Trigonal Ca2BiS from first principles

The starting structure is a calculated one from the Alexandria database (agm001947836).

The geometry is from r2SCAN (our DFT code, 500 eV cutoff) under symmetry constraints. Single-point runs followed with the hybrid HSE06 (our DFT code). Values from PBEsol (our DFT code) and r2SCAN+SOC (our DFT code) follow a separate relaxation.

Computing times, on virtual CPUs of a shared AMD EPYC server
Method | k-points | One run
r2SCAN (our DFT code) | 11×11×11 | 88 s on 1 CPU
r2SCAN (VASP) | 11×11×11 | not given
PBEsol (our DFT code) | 11×11×11 | 39 s on 1 CPU
r2SCAN+SOC (our DFT code) | 11×11×11 | 62 s on 2 CPUs
HSE06 (our DFT code) | 10×10×10 | 41 s on 8 CPUs
One run is the wall time to compute the 4-atom cell from scratch, at fixed geometry with those k-points, plus any analysis of its bands, orbitals and charges, which differs between methods.

The formation energy's elemental references include the S8 molecule. The Fermi velocity is from interpolated bands, which at times puts it 10 to 20% too low. HSE06 tends to make a metal's bands too wide and its moments too large, so a GGA is often nearer to measurement. The density of states is a broadened average over interpolated bands, and can be 20% or more from the value at the Fermi level itself.

Formation energy (eV/atom): r2SCAN gives −1.617, PBEsol gives −1.445, r2SCAN+SOC gives −1.623
Volume per atom (Å³): r2SCAN gives 27.85, PBEsol gives 26.83, r2SCAN+SOC gives 27.86
Bulk modulus (GPa): PBEsol gives 47
Density of states at E_F (states/eV per atom): r2SCAN gives 0.32, HSE06 gives 0.29, PBEsol gives 0.31, r2SCAN+SOC gives 0.35
Highest phonon at Γ (cm⁻¹): PBEsol gives 240
Mean Fermi velocity (10⁵ m/s): r2SCAN gives 6.2, HSE06 gives 6.9, PBEsol gives 6.5, r2SCAN+SOC gives 5.4

It has no band gap in r2SCAN, and the states at the Fermi level are mainly Bi p. It has none in HSE06 either.

At 0 K, PBEsol finds no imaginary vibration at the zone centre.

data_Ca2BiS
_symmetry_space_group_name_H-M 'R-3m'
_symmetry_Int_Tables_number 166
_cell_length_a 4.078
_cell_length_b 4.078
_cell_length_c 23.205
_cell_angle_alpha 90
_cell_angle_beta 90
_cell_angle_gamma 120
loop_
_atom_site_label
_atom_site_fract_x
_atom_site_fract_y
_atom_site_fract_z
S1 0 0 0.5
Ca1 0 0 0.2364
Bi1 0 0 0